Relaxed structures: VIrSi2

Biaxial strain was applied to VIrSi2 in the (001) plane. Positive strain is tensile. Indices refer to the conventional cell of the ordered crystal (Pmc21). The atoms and the rest of the lattice relaxed, so that the only stress is the imposed one.

VIrSi2 (Pmc21), relaxed in r2SCAN (VASP):
{"group": "Pmc2_1", "cell": {"a": 3.885, "b": 4.538, "c": 6.076}, "sites": [["Ir", "2b", 0.5, 0.3669, 0.3146], ["Si", "2a", 0, 0.4139, 0.0474], ["Si", "2b", 0.5, 0.1125, 0.9567], ["V", "2a", 0, 0.1014, 0.6813]]}

VIrSi2 (Pmc21), -1% biaxial strain in the (001) plane, relaxed in r2SCAN (VASP):
{"group": "Pmc2_1", "cell": {"a": 3.847, "b": 4.494, "c": 6.152}, "sites": [["Ir", "2b", 0.5, 0.368, 0.3141], ["Si", "2a", 0, 0.4146, 0.0464], ["Si", "2b", 0.5, 0.112, 0.9576], ["V", "2a", 0, 0.1021, 0.6819]]}

VIrSi2 (Pmc21), -1% biaxial strain in the (001) plane, relaxed in PBEsol (VASP):
{"group": "Pmc2_1", "cell": {"a": 3.867, "b": 4.497, "c": 6.06}, "sites": [["Ir", "2b", 0.5, 0.3721, 0.3142], ["Si", "2a", 0, 0.4164, 0.0454], ["Si", "2b", 0.5, 0.1088, 0.9577], ["V", "2a", 0, 0.0988, 0.6828]]}

VIrSi2 (Pmc21), -2% biaxial strain in the (001) plane, relaxed in r2SCAN (VASP):
{"group": "Pmc2_1", "cell": {"a": 3.808, "b": 4.449, "c": 6.236}, "sites": [["Ir", "2b", 0.5, 0.3693, 0.3133], ["Si", "2a", 0, 0.4158, 0.0451], ["Si", "2b", 0.5, 0.1112, 0.9587], ["V", "2a", 0, 0.1024, 0.6829]]}

VIrSi2 (Pmc21), -2% biaxial strain in the (001) plane, relaxed in PBEsol (VASP):
{"group": "Pmc2_1", "cell": {"a": 3.828, "b": 4.451, "c": 6.15}, "sites": [["Ir", "2b", 0.5, 0.3737, 0.3128], ["Si", "2a", 0, 0.4173, 0.0441], ["Si", "2b", 0.5, 0.1076, 0.9589], ["V", "2a", 0, 0.0994, 0.6842]]}

VIrSi2 (Pmc21), -3% biaxial strain in the (001) plane, relaxed in r2SCAN (VASP):
{"group": "Pmc2_1", "cell": {"a": 3.769, "b": 4.403, "c": 6.322}, "sites": [["Ir", "2b", 0.5, 0.3712, 0.3124], ["Si", "2a", 0, 0.4173, 0.0436], ["Si", "2b", 0.5, 0.1098, 0.9598], ["V", "2a", 0, 0.1023, 0.6842]]}

VIrSi2 (Pmc21), -3% biaxial strain in the (001) plane, relaxed in PBEsol (VASP):
{"group": "Pmc2_1", "cell": {"a": 3.789, "b": 4.406, "c": 6.245}, "sites": [["Ir", "2b", 0.5, 0.3761, 0.3112], ["Si", "2a", 0, 0.419, 0.0426], ["Si", "2b", 0.5, 0.1057, 0.9601], ["V", "2a", 0, 0.0993, 0.6861]]}

VIrSi2 (Pmc21), -3% biaxial strain in the (001) plane, other dimensions held, relaxed in r2SCAN (VASP):
{"group": "Pmc2_1", "cell": {"a": 3.769, "b": 4.403, "c": 6.072}, "sites": [["Ir", "2b", 0.5, 0.3726, 0.3142], ["Si", "2a", 0, 0.4148, 0.044], ["Si", "2b", 0.5, 0.1085, 0.959], ["V", "2a", 0, 0.1017, 0.6828]]}

VIrSi2 (Pmc21), -3% biaxial strain in the (001) plane, other dimensions held, relaxed in PBEsol (VASP):
{"group": "Pmc2_1", "cell": {"a": 3.789, "b": 4.406, "c": 5.975}, "sites": [["Ir", "2b", 0.5, 0.3768, 0.3139], ["Si", "2a", 0, 0.4161, 0.0433], ["Si", "2b", 0.5, 0.105, 0.9589], ["V", "2a", 0, 0.0987, 0.6838]]}
